Relaxed structures: As5Te7I

In As5Te7I, one As atom in 10 (site 1 of 5) was replaced by Si or Se. All runs used one cell of 26 atoms, in which the atoms and the lattice relaxed.

As5Te7I (P1), relaxed in rev-vdW-DF2 (VASP):
26
Lattice="7.1646 -2.0195 0.0926 0.0002 -8.0774 -0.0061 -2.5587 -2.0294 -13.2985" pbc="T T T"
As -2.499 -10.107 -13.249
As -2.499 -6.068 -13.246
Te 0.164 -10.105 -11.4
Te 0.164 -6.066 -11.397
I 3.685 -10.105 -10.755
I 3.685 -6.067 -10.752
As -0.88 -8.083 -9.861
As -0.88 -4.044 -9.858
As 2.25 -8.084 -8.417
As 2.25 -4.045 -8.414
Te 4.833 -8.083 -7.555
Te 4.833 -4.045 -7.552
Te 1.209 -6.064 -6.881
Te 1.209 -2.025 -6.878
As 3.989 -10.1 -5.546
As 3.989 -6.061 -5.543
Te -0.68 -8.079 -4.51
Te -0.68 -4.04 -4.507
Te 2.962 -8.083 -3.827
Te 2.962 -4.044 -3.824
As 5.466 -8.08 -2.614
As 5.466 -4.041 -2.611
Te 1.041 -6.058 -1.528
Te 1.041 -2.019 -1.525
Te 4.625 -6.061 -0.685
Te 4.625 -2.023 -0.682

As5Te7I (P1), relaxed in r2SCAN+D3(BJ) (GPAW):
26
Lattice="7.2641 -1.9912 0.0367 0.0029 -7.955 -0.0032 -2.4855 -1.9928 -13.5123" pbc="T T T"
Te 0.234 -9.947 -11.55
Te 0.233 -5.969 -11.549
I 3.896 -9.949 -10.967
I 3.894 -5.972 -10.966
As -0.833 -7.957 -10.095
As -0.834 -3.98 -10.094
As 2.419 -7.96 -8.474
As 2.417 -3.982 -8.472
Te 4.917 -7.959 -7.623
Te 4.915 -3.981 -7.621
Te 1.365 -5.971 -6.996
Te 1.363 -1.993 -6.994
As 4.101 -9.947 -5.638
As 4.1 -5.97 -5.637
Te -0.711 -7.955 -4.559
Te -0.712 -3.977 -4.557
Te 3.082 -7.96 -3.926
Te 3.08 -3.982 -3.924
As 5.54 -7.958 -2.752
As 5.539 -3.98 -2.751
Te 1 -5.965 -1.58
Te 0.998 -1.988 -1.579
Te 4.74 -5.97 -0.808
Te 4.739 -1.993 -0.806
As 0.006 -7.955 -0.057
As 0.004 -3.977 -0.056

As5Te7I (P1), relaxed in HSE06+D3(BJ) (VASP):
26
Lattice="6.9668 -1.9602 0.0711 -0.0013 -7.8456 -0.0004 -2.4502 -1.9624 -12.9762" pbc="T T T"
As -2.396 -9.808 -12.94
As -2.395 -5.885 -12.94
Te 0.261 -9.808 -11.157
Te 0.262 -5.885 -11.157
I 3.696 -9.807 -10.474
I 3.697 -5.884 -10.474
As -0.747 -7.848 -9.643
As -0.746 -3.925 -9.643
As 2.178 -7.845 -8.2
As 2.179 -3.923 -8.2
Te 4.7 -7.845 -7.364
Te 4.7 -3.922 -7.364
Te 1.155 -5.884 -6.704
Te 1.156 -1.961 -6.704
As 3.877 -9.806 -5.429
As 3.878 -5.883 -5.429
Te -0.671 -7.846 -4.382
Te -0.67 -3.923 -4.382
Te 2.853 -7.845 -3.748
Te 2.854 -3.923 -3.748
As 5.273 -7.844 -2.564
As 5.274 -3.921 -2.564
Te 1.016 -5.884 -1.509
Te 1.016 -1.961 -1.509
Te 4.48 -5.883 -0.668
Te 4.481 -1.96 -0.668

As5Te7I (P1), relaxed in vdW-DF-cx (SIESTA):
26
Lattice="7.1434 -2.0315 0.1051 -0.0021 -8.1337 -0.0078 -2.5763 -2.0471 -13.278" pbc="T T T"
As -2.497 -10.182 -13.186
As -2.496 -6.115 -13.182
Te 0.163 -10.179 -11.401
Te 0.164 -6.112 -11.397
I 3.633 -10.177 -10.731
I 3.634 -6.11 -10.727
As -0.859 -8.142 -9.827
As -0.858 -4.075 -9.823
As 2.188 -8.141 -8.439
As 2.189 -4.074 -8.435
Te 4.81 -8.14 -7.57
Te 4.811 -4.073 -7.566
Te 1.151 -6.106 -6.88
Te 1.152 -2.039 -6.876
As 3.965 -10.17 -5.546
As 3.966 -6.103 -5.543
Te -0.67 -8.136 -4.51
Te -0.669 -4.069 -4.506
Te 2.922 -8.138 -3.819
Te 2.923 -4.071 -3.815
As 5.438 -8.135 -2.582
As 5.439 -4.068 -2.578
Te 1.061 -6.102 -1.504
Te 1.062 -2.035 -1.5
Te 4.594 -6.102 -0.642
Te 4.595 -2.035 -0.638

Si substituting for As (site 1 of 5) in As5Te7I (P1), 1 in 10, relaxed in rev-vdW-DF2 (VASP):
26
Lattice="7.0957 -1.997 0.0415 -0.0273 -8.0836 -0.0073 -2.4483 -2.0416 -13.2076" pbc="T T T"
Si -2.238 -10.087 -13.19
As -2.374 -6.08 -13.069
Te -0.117 -10.141 -11.485
Te 0.144 -6.067 -11.24
I 3.466 -10.108 -10.842
I 3.588 -6.064 -10.736
As -0.774 -8.139 -9.803
As -1.058 -4.215 -9.547
As 2.143 -8.09 -8.498
As 2.235 -4.024 -8.448
Te 4.825 -8.104 -7.657
Te 4.827 -4.017 -7.586
Te 1.195 -6.043 -6.904
Te 1.217 -2.007 -6.886
As 4.051 -6.052 -5.607
As 3.953 -10.125 -5.453
Te -0.602 -8.072 -4.477
Te -0.567 -4.033 -4.492
Te 2.984 -8.053 -3.832
Te 3.016 -4.046 -3.831
As 5.523 -8.045 -2.64
As 5.533 -4.002 -2.566
Te 1.106 -6.034 -1.457
Te 1.148 -2.009 -1.418
Te 4.599 -6.009 -0.759
Te 4.752 -1.993 -0.631

Si substituting for As (site 1 of 5) in As5Te7I (P1), 1 in 10, relaxed in r2SCAN+D3(BJ) (GPAW):
26
Lattice="7.1956 -1.9836 -0.0399 -0.0194 -8.0001 0.0094 -2.3206 -1.9912 -13.294" pbc="T T T"
As -2.285 -5.981 -13.187
Te -0.089 -10.017 -11.624
Te 0.183 -5.98 -11.191
I 3.617 -9.991 -10.997
I 3.752 -6.003 -10.846
As -0.624 -8.105 -9.936
As -1.13 -4.3 -9.502
As 2.297 -7.996 -8.563
As 2.434 -3.955 -8.484
Te 4.942 -8.035 -7.751
Te 4.936 -3.971 -7.614
Te 1.368 -5.961 -7.014
Te 1.393 -1.959 -6.994
As 4.215 -5.95 -5.688
As 4.104 -10.013 -5.454
Te -0.584 -7.966 -4.466
Te -0.552 -3.982 -4.514
Te 3.147 -7.959 -3.885
Te 3.192 -3.989 -3.915
As 5.66 -7.924 -2.772
As 5.673 -3.94 -2.649
Te 1.116 -5.906 -1.478
Te 1.149 -1.995 -1.417
Te 4.744 -5.927 -0.893
Te 4.955 -1.976 -0.727
Si 0.266 -7.917 -0.077

Si substituting for As (site 1 of 5) in As5Te7I (P1), 1 in 10, relaxed in HSE06+D3(BJ) (VASP):
26
Lattice="6.9126 -1.965 0.0464 -0.0025 -7.8676 0.0241 -2.374 -1.9289 -12.8228" pbc="T T T"
Si -2.151 -9.697 -12.748
As -2.3 -5.838 -12.669
Te -0.068 -9.845 -11.167
Te 0.201 -5.848 -10.911
I 3.434 -9.826 -10.536
I 3.542 -5.89 -10.379
As -0.547 -7.902 -9.491
As -1.021 -4.132 -9.213
As 2.043 -7.889 -8.244
As 2.174 -3.899 -8.19
Te 4.728 -7.893 -7.419
Te 4.697 -3.886 -7.357
Te 1.161 -5.876 -6.682
Te 1.157 -1.952 -6.661
As 3.977 -5.881 -5.462
As 3.866 -9.848 -5.245
Te -0.534 -3.909 -4.358
Te -0.568 -7.833 -4.313
Te 2.906 -7.818 -3.697
Te 2.934 -3.928 -3.709
As 5.382 -7.816 -2.555
As 5.372 -3.886 -2.454
Te 1.086 -5.835 -1.407
Te 1.117 -1.923 -1.354
Te 4.473 -5.834 -0.698
Te 4.633 -1.944 -0.595

Si substituting for As (site 1 of 5) in As5Te7I (P1), 1 in 10, relaxed in vdW-DF-cx (SIESTA):
26
Lattice="7.0848 -2.0064 0.0758 -0.0282 -8.1247 -0.0106 -2.5102 -2.0574 -13.2172" pbc="T T T"
Si -2.327 -10.15 -13.108
As -2.421 -6.111 -13.061
Te -0.099 -10.201 -11.482
Te 0.125 -6.1 -11.295
I 3.448 -10.176 -10.836
I 3.541 -6.08 -10.742
As -0.786 -8.18 -9.802
As -1.029 -4.213 -9.576
As 2.088 -8.134 -8.507
As 2.157 -4.049 -8.464
Te 4.789 -8.147 -7.654
Te 4.786 -4.032 -7.597
Te 1.128 -6.08 -6.893
Te 1.144 -2.021 -6.876
As 4.016 -6.088 -5.602
As 3.902 -10.177 -5.451
Te -0.623 -8.121 -4.496
Te -0.578 -4.056 -4.511
Te 2.929 -8.09 -3.818
Te 2.958 -4.071 -3.807
As 5.485 -8.099 -2.596
As 5.492 -4.025 -2.523
Te 1.094 -6.091 -1.429
Te 1.138 -1.996 -1.404
Te 4.563 -6.049 -0.695
Te 4.697 -2.003 -0.587

Se substituting for As (site 1 of 5) in As5Te7I (P1), 1 in 10, relaxed in rev-vdW-DF2 (VASP):
26
Lattice="7.0774 -2.0541 0.13 0.0012 -8.2135 -0.0144 -2.601 -2.0769 -13.3201" pbc="T T T"
As -2.501 -6.189 -13.255
Te 0.158 -10.277 -11.439
Te 0.165 -6.188 -11.412
I 3.632 -6.174 -10.664
I 3.604 -10.274 -10.643
As -0.835 -8.242 -9.914
As -0.812 -4.103 -9.918
As 2.126 -8.231 -8.381
As 2.14 -4.117 -8.367
Te 4.706 -8.228 -7.468
Te 4.725 -4.122 -7.471
Te 1.13 -6.167 -6.859
Te 1.135 -2.064 -6.846
As 3.902 -10.245 -5.573
As 3.857 -6.187 -5.565
Te -0.71 -8.213 -4.504
Te -0.745 -4.121 -4.492
Te 2.851 -8.226 -3.815
Te 2.846 -4.126 -3.777
As 5.328 -8.184 -2.618
As 5.325 -4.139 -2.606
Te 1.066 -6.064 -1.586
Te 1.145 -2.228 -1.57
Te 4.498 -2.063 -0.659
Te 4.567 -6.165 -0.641
Se 0.038 -8.175 -0.201

Se substituting for As (site 1 of 5) in As5Te7I (P1), 1 in 10, relaxed in r2SCAN+D3(BJ) (GPAW):
26
Lattice="7.1813 -2.0303 0.0475 0.0094 -8.0908 -0.0173 -2.4781 -2.0475 -13.5545" pbc="T T T"
Te 0.293 -10.125 -11.632
Te 0.291 -6.089 -11.615
I 3.911 -10.121 -10.893
I 3.924 -6.079 -10.934
As -0.697 -8.111 -10.185
As -0.693 -4.051 -10.19
As 2.312 -8.112 -8.458
As 2.327 -4.058 -8.45
Te 4.801 -8.108 -7.552
Te 4.815 -4.062 -7.557
Te 1.295 -6.079 -7.005
Te 1.295 -2.041 -6.992
As 4.022 -10.102 -5.676
As 3.973 -6.086 -5.671
Te -0.724 -8.09 -4.57
Te -0.762 -4.054 -4.547
Te 2.976 -8.109 -3.932
Te 2.974 -4.073 -3.892
As 5.417 -8.064 -2.797
As 5.425 -4.081 -2.766
Te 1.114 -2.252 -1.658
Te 1.015 -5.995 -1.624
Te 4.684 -6.083 -0.81
Te 4.644 -2.038 -0.808
Se -0.004 -8.028 -0.296
As 0.043 -4.044 -0.053

Se substituting for As (site 1 of 5) in As5Te7I (P1), 1 in 10, relaxed in HSE06+D3(BJ) (VASP):
26
Lattice="6.8947 -1.9915 0.1046 0.0082 -7.9406 -0.0323 -2.4975 -2.0353 -13.0365" pbc="T T T"
As -2.364 -6.02 -13.029
Te 0.196 -9.934 -11.211
Te 0.222 -6.01 -11.176
I 3.617 -5.99 -10.472
I 3.544 -9.93 -10.409
As -0.82 -7.972 -9.662
As -0.756 -3.989 -9.695
As 2.101 -7.981 -8.232
As 2.089 -4.003 -8.199
Te 4.629 -7.994 -7.374
Te 4.623 -4.012 -7.361
Te 1.097 -5.99 -6.709
Te 1.098 -2.012 -6.703
As 3.849 -9.894 -5.492
As 3.804 -5.953 -5.473
Te -0.665 -7.949 -4.424
Te -0.696 -3.978 -4.405
Te 2.789 -7.965 -3.786
Te 2.789 -4.044 -3.728
As 5.177 -7.902 -2.604
As 5.197 -3.987 -2.548
Te 1.183 -2.248 -1.626
Te 1.027 -5.953 -1.546
Te 4.465 -5.978 -0.661
Te 4.329 -1.989 -0.666
Se 6.87 -9.824 -0.063
